Relaxed structures: Ga4Al4TeSe7

Biaxial strain was applied to Ga4Al4TeSe7 in the (0001) plane. Positive strain is tensile. Indices refer to the conventional cell of the ordered crystal (P3m1). The atoms and the rest of the lattice relaxed, so that the only stress is the imposed one.

Ga4Al4TeSe7 (P3m1), relaxed in rev-vdW-DF2 (VASP):
{"group": "P3m1", "cell": {"a": 3.817, "c": 32.603}, "sites": [["Al", "1a", 0, 0, 0.0397], ["Al", "1a", 0, 0, 0.9606], ["Al", "1b", "1/3", "2/3", 0.2091], ["Al", "1c", "2/3", "1/3", 0.7129], ["Ga", "1a", 0, 0, 0.4684], ["Ga", "1a", 0, 0, 0.5433], ["Ga", "1b", "1/3", "2/3", 0.2857], ["Ga", "1c", "2/3", "1/3", 0.7896], ["Se", "1a", 0, 0, 0.1744], ["Se", "1a", 0, 0, 0.322], ["Se", "1a", 0, 0, 0.6782], ["Se", "1a", 0, 0, 0.8258], ["Se", "1b", "1/3", "2/3", 0.5793], ["Se", "1c", "2/3", "1/3", 0.075], ["Se", "1c", "2/3", "1/3", 0.9257], ["Te", "1b", "1/3", "2/3", 0.4252]]}

Ga4Al4TeSe7 (P3m1), -1.5% biaxial strain in the (0001) plane, relaxed in r2SCAN+D3(BJ) (VASP):
{"group": "P3m1", "cell": {"a": 3.731, "c": 32.919}, "sites": [["Al", "1a", 0, 0, 0.0391], ["Al", "1a", 0, 0, 0.961], ["Al", "1b", "1/3", "2/3", 0.2099], ["Al", "1c", "2/3", "1/3", 0.7135], ["Ga", "1a", 0, 0, 0.4692], ["Ga", "1a", 0, 0, 0.5426], ["Ga", "1b", "1/3", "2/3", 0.2853], ["Ga", "1c", "2/3", "1/3", 0.7888], ["Se", "1a", 0, 0, 0.1756], ["Se", "1a", 0, 0, 0.3212], ["Se", "1a", 0, 0, 0.6791], ["Se", "1a", 0, 0, 0.8247], ["Se", "1b", "1/3", "2/3", 0.5782], ["Se", "1c", "2/3", "1/3", 0.074], ["Se", "1c", "2/3", "1/3", 0.9264], ["Te", "1b", "1/3", "2/3", 0.4264]]}

Ga4Al4TeSe7 (P3m1), -1.5% biaxial strain in the (0001) plane, relaxed in rev-vdW-DF2 (VASP):
{"group": "P3m1", "cell": {"a": 3.76, "c": 32.86}, "sites": [["Al", "1a", 0, 0, 0.0394], ["Al", "1a", 0, 0, 0.9609], ["Al", "1b", "1/3", "2/3", 0.2096], ["Al", "1c", "2/3", "1/3", 0.7133], ["Ga", "1a", 0, 0, 0.4686], ["Ga", "1a", 0, 0, 0.5428], ["Ga", "1b", "1/3", "2/3", 0.2856], ["Ga", "1c", "2/3", "1/3", 0.7893], ["Se", "1a", 0, 0, 0.1743], ["Se", "1a", 0, 0, 0.3224], ["Se", "1a", 0, 0, 0.678], ["Se", "1a", 0, 0, 0.826], ["Se", "1b", "1/3", "2/3", 0.5793], ["Se", "1c", "2/3", "1/3", 0.0752], ["Se", "1c", "2/3", "1/3", 0.9254], ["Te", "1b", "1/3", "2/3", 0.4249]]}

Ga4Al4TeSe7 (P3m1), -0.75% biaxial strain in the (0001) plane, relaxed in r2SCAN+D3(BJ) (VASP):
{"group": "P3m1", "cell": {"a": 3.76, "c": 32.778}, "sites": [["Al", "1a", 0, 0, 0.0391], ["Al", "1a", 0, 0, 0.9608], ["Al", "1b", "1/3", "2/3", 0.2095], ["Al", "1c", "2/3", "1/3", 0.7137], ["Ga", "1a", 0, 0, 0.469], ["Ga", "1a", 0, 0, 0.5427], ["Ga", "1b", "1/3", "2/3", 0.2852], ["Ga", "1c", "2/3", "1/3", 0.7894], ["Se", "1a", 0, 0, 0.1755], ["Se", "1a", 0, 0, 0.3209], ["Se", "1a", 0, 0, 0.6796], ["Se", "1a", 0, 0, 0.825], ["Se", "1b", "1/3", "2/3", 0.5781], ["Se", "1c", "2/3", "1/3", 0.0738], ["Se", "1c", "2/3", "1/3", 0.9265], ["Te", "1b", "1/3", "2/3", 0.4264]]}

Ga4Al4TeSe7 (P3m1), -0.75% biaxial strain in the (0001) plane, relaxed in rev-vdW-DF2 (VASP):
{"group": "P3m1", "cell": {"a": 3.789, "c": 32.723}, "sites": [["Al", "1a", 0, 0, 0.0395], ["Al", "1a", 0, 0, 0.9607], ["Al", "1b", "1/3", "2/3", 0.2093], ["Al", "1c", "2/3", "1/3", 0.7131], ["Ga", "1a", 0, 0, 0.4685], ["Ga", "1a", 0, 0, 0.543], ["Ga", "1b", "1/3", "2/3", 0.2856], ["Ga", "1c", "2/3", "1/3", 0.7894], ["Se", "1a", 0, 0, 0.1743], ["Se", "1a", 0, 0, 0.3222], ["Se", "1a", 0, 0, 0.6781], ["Se", "1a", 0, 0, 0.826], ["Se", "1b", "1/3", "2/3", 0.5793], ["Se", "1c", "2/3", "1/3", 0.0751], ["Se", "1c", "2/3", "1/3", 0.9256], ["Te", "1b", "1/3", "2/3", 0.4251]]}

Ga4Al4TeSe7 (P3m1), +0.75% biaxial strain in the (0001) plane, relaxed in r2SCAN+D3(BJ) (VASP):
{"group": "P3m1", "cell": {"a": 3.817, "c": 32.507}, "sites": [["Al", "1a", 0, 0, 0.0396], ["Al", "1a", 0, 0, 0.9606], ["Al", "1b", "1/3", "2/3", 0.2093], ["Al", "1c", "2/3", "1/3", 0.7129], ["Ga", "1a", 0, 0, 0.4687], ["Ga", "1a", 0, 0, 0.5432], ["Ga", "1b", "1/3", "2/3", 0.2856], ["Ga", "1c", "2/3", "1/3", 0.7893], ["Se", "1a", 0, 0, 0.1758], ["Se", "1a", 0, 0, 0.3208], ["Se", "1a", 0, 0, 0.6794], ["Se", "1a", 0, 0, 0.8245], ["Se", "1b", "1/3", "2/3", 0.5781], ["Se", "1c", "2/3", "1/3", 0.0737], ["Se", "1c", "2/3", "1/3", 0.9269], ["Te", "1b", "1/3", "2/3", 0.4266]]}

Ga4Al4TeSe7 (P3m1), +0.75% biaxial strain in the (0001) plane, relaxed in rev-vdW-DF2 (VASP):
{"group": "P3m1", "cell": {"a": 3.846, "c": 32.43}, "sites": [["Al", "1a", 0, 0, 0.0398], ["Al", "1a", 0, 0, 0.9604], ["Al", "1b", "1/3", "2/3", 0.2088], ["Al", "1c", "2/3", "1/3", 0.7128], ["Ga", "1a", 0, 0, 0.4682], ["Ga", "1a", 0, 0, 0.5435], ["Ga", "1b", "1/3", "2/3", 0.2858], ["Ga", "1c", "2/3", "1/3", 0.7899], ["Se", "1a", 0, 0, 0.1743], ["Se", "1a", 0, 0, 0.3219], ["Se", "1a", 0, 0, 0.6784], ["Se", "1a", 0, 0, 0.826], ["Se", "1b", "1/3", "2/3", 0.5794], ["Se", "1c", "2/3", "1/3", 0.0749], ["Se", "1c", "2/3", "1/3", 0.9257], ["Te", "1b", "1/3", "2/3", 0.4252]]}

Ga4Al4TeSe7 (P3m1), +1.5% biaxial strain in the (0001) plane, relaxed in r2SCAN+D3(BJ) (VASP):
{"group": "P3m1", "cell": {"a": 3.845, "c": 32.366}, "sites": [["Al", "1a", 0, 0, 0.0397], ["Al", "1a", 0, 0, 0.9604], ["Al", "1b", "1/3", "2/3", 0.209], ["Al", "1c", "2/3", "1/3", 0.7129], ["Ga", "1a", 0, 0, 0.4686], ["Ga", "1a", 0, 0, 0.5434], ["Ga", "1b", "1/3", "2/3", 0.2856], ["Ga", "1c", "2/3", "1/3", 0.7896], ["Se", "1a", 0, 0, 0.1758], ["Se", "1a", 0, 0, 0.3206], ["Se", "1a", 0, 0, 0.6797], ["Se", "1a", 0, 0, 0.8245], ["Se", "1b", "1/3", "2/3", 0.5781], ["Se", "1c", "2/3", "1/3", 0.0736], ["Se", "1c", "2/3", "1/3", 0.927], ["Te", "1b", "1/3", "2/3", 0.4267]]}

Ga4Al4TeSe7 (P3m1), +1.5% biaxial strain in the (0001) plane, relaxed in rev-vdW-DF2 (VASP):
{"group": "P3m1", "cell": {"a": 3.875, "c": 32.29}, "sites": [["Al", "1a", 0, 0, 0.0401], ["Al", "1a", 0, 0, 0.9603], ["Al", "1b", "1/3", "2/3", 0.2086], ["Al", "1c", "2/3", "1/3", 0.7125], ["Ga", "1a", 0, 0, 0.4679], ["Ga", "1a", 0, 0, 0.5436], ["Ga", "1b", "1/3", "2/3", 0.286], ["Ga", "1c", "2/3", "1/3", 0.7899], ["Se", "1a", 0, 0, 0.1745], ["Se", "1a", 0, 0, 0.3219], ["Se", "1a", 0, 0, 0.6784], ["Se", "1a", 0, 0, 0.8258], ["Se", "1b", "1/3", "2/3", 0.5792], ["Se", "1c", "2/3", "1/3", 0.0749], ["Se", "1c", "2/3", "1/3", 0.926], ["Te", "1b", "1/3", "2/3", 0.4252]]}

Ga4Al4TeSe7 (P3m1), +1.5% biaxial strain in the (0001) plane, other dimensions held, relaxed in r2SCAN+D3(BJ) (VASP):
{"group": "P3m1", "cell": {"a": 3.845, "c": 32.649}, "sites": [["Al", "1a", 0, 0, 0.0394], ["Al", "1a", 0, 0, 0.9607], ["Al", "1b", "1/3", "2/3", 0.2093], ["Al", "1c", "2/3", "1/3", 0.7132], ["Ga", "1a", 0, 0, 0.4688], ["Ga", "1a", 0, 0, 0.5431], ["Ga", "1b", "1/3", "2/3", 0.2854], ["Ga", "1c", "2/3", "1/3", 0.7893], ["Se", "1a", 0, 0, 0.1763], ["Se", "1a", 0, 0, 0.3201], ["Se", "1a", 0, 0, 0.6802], ["Se", "1a", 0, 0, 0.824], ["Se", "1b", "1/3", "2/3", 0.5776], ["Se", "1c", "2/3", "1/3", 0.073], ["Se", "1c", "2/3", "1/3", 0.9275], ["Te", "1b", "1/3", "2/3", 0.4273]]}

Ga4Al4TeSe7 (P3m1), +1.5% biaxial strain in the (0001) plane, other dimensions held, relaxed in rev-vdW-DF2 (VASP):
{"group": "P3m1", "cell": {"a": 3.875, "c": 32.584}, "sites": [["Al", "1a", 0, 0, 0.0399], ["Al", "1a", 0, 0, 0.9607], ["Al", "1b", "1/3", "2/3", 0.209], ["Al", "1c", "2/3", "1/3", 0.7127], ["Ga", "1a", 0, 0, 0.4682], ["Ga", "1a", 0, 0, 0.5433], ["Ga", "1b", "1/3", "2/3", 0.2858], ["Ga", "1c", "2/3", "1/3", 0.7895], ["Se", "1a", 0, 0, 0.1751], ["Se", "1a", 0, 0, 0.3215], ["Se", "1a", 0, 0, 0.6788], ["Se", "1a", 0, 0, 0.8251], ["Se", "1b", "1/3", "2/3", 0.5787], ["Se", "1c", "2/3", "1/3", 0.0744], ["Se", "1c", "2/3", "1/3", 0.9265], ["Te", "1b", "1/3", "2/3", 0.4258]]}
